Relaxed structures: Sc3AuIn2

In Sc3AuIn2, a fraction x of the Au atoms was replaced by Cu. Every composition used one cell of 12 atoms with 2 of these sites, and the atoms and the lattice relaxed.

Sc3AuIn2 (P4/mmm), relaxed in PBEsol:
{"group": "P4/mmm", "cell": {"a": 3.324, "c": 11.295}, "sites": [["Au", "1d", 0.5, 0.5, 0.5], ["In", "2h", 0.5, 0.5, 0.1753], ["Sc", "1a", 0, 0, 0], ["Sc", "2g", 0, 0, 0.3511]]}

Sc3AuIn2 (P4/mmm), relaxed in HSE12:
{"group": "P4/mmm", "cell": {"a": 3.365, "c": 11.383}, "sites": [["Au", "1d", 0.5, 0.5, 0.5], ["In", "2h", 0.5, 0.5, 0.1749], ["Sc", "1a", 0, 0, 0], ["Sc", "2g", 0, 0, 0.3513]]}

Sc3AuIn2 (P4/mmm), relaxed in HSE06:
{"group": "P4/mmm", "cell": {"a": 3.363, "c": 11.422}, "sites": [["Au", "1d", 0.5, 0.5, 0.5], ["In", "2h", 0.5, 0.5, 0.1751], ["Sc", "1a", 0, 0, 0], ["Sc", "2g", 0, 0, 0.3513]]}

Sc6CuAuIn4 (I4/mmm), relaxed in PBEsol:
{"group": "I4/mmm", "cell": {"a": 4.658, "c": 22.555}, "sites": [["Au", "2a", 0, 0, 0], ["Cu", "2b", 0, 0, 0.5], ["In", "4e", 0, 0, 0.1617], ["In", "4e", 0, 0, 0.3392], ["Sc", "4d", 0, 0.5, 0.25], ["Sc", "8g", 0, 0.5, 0.0725]]}

Sc6CuAuIn4 (I4/mmm), relaxed in HSE12:
{"group": "I4/mmm", "cell": {"a": 4.757, "c": 22.386}, "sites": [["Au", "2a", 0, 0, 0], ["Cu", "2b", 0, 0, 0.5], ["In", "4e", 0, 0, 0.1617], ["In", "4e", 0, 0, 0.339], ["Sc", "4d", 0, 0.5, 0.25], ["Sc", "8g", 0, 0.5, 0.0721]]}

Sc6CuAuIn4 (I4/mmm), relaxed in HSE06:
{"group": "I4/mmm", "cell": {"a": 4.757, "c": 22.445}, "sites": [["Au", "2a", 0, 0, 0], ["Cu", "2b", 0, 0, 0.5], ["In", "4e", 0, 0, 0.1616], ["In", "4e", 0, 0, 0.3391], ["Sc", "4d", 0, 0.5, 0.25], ["Sc", "8g", 0, 0.5, 0.072]]}

Sc3CuIn2 (P4/mmm), spin-polarized, relaxed in r2SCAN (doubtful: two programs disagree under PBEsol):
{"group": "P4/mmm", "cell": {"a": 3.301, "c": 11.316}, "sites": [["Cu", "1d", 0.5, 0.5, 0.5], ["In", "2h", 0.5, 0.5, 0.182], ["Sc", "1a", 0, 0, 0], ["Sc", "2g", 0, 0, 0.3626]]}

Sc3CuIn2 (P4/mmm), spin-polarized, relaxed in PBEsol (doubtful: two programs disagree under PBEsol):
{"group": "P4/mmm", "cell": {"a": 3.275, "c": 11.158}, "sites": [["Cu", "1d", 0.5, 0.5, 0.5], ["In", "2h", 0.5, 0.5, 0.181], ["Sc", "1a", 0, 0, 0], ["Sc", "2g", 0, 0, 0.3613]]}

Sc3CuIn2 (P4/mmm), spin-polarized, relaxed in HSE12:
{"group": "P4/mmm", "cell": {"a": 3.321, "c": 11.264}, "sites": [["Cu", "1d", 0.5, 0.5, 0.5], ["In", "2h", 0.5, 0.5, 0.1816], ["Sc", "1a", 0, 0, 0], ["Sc", "2g", 0, 0, 0.3619]]}

Sc3CuIn2 (P4/mmm), spin-polarized, relaxed in HSE06:
{"group": "P4/mmm", "cell": {"a": 3.321, "c": 11.288}, "sites": [["Cu", "1d", 0.5, 0.5, 0.5], ["In", "2h", 0.5, 0.5, 0.1816], ["Sc", "1a", 0, 0, 0], ["Sc", "2g", 0, 0, 0.362]]}
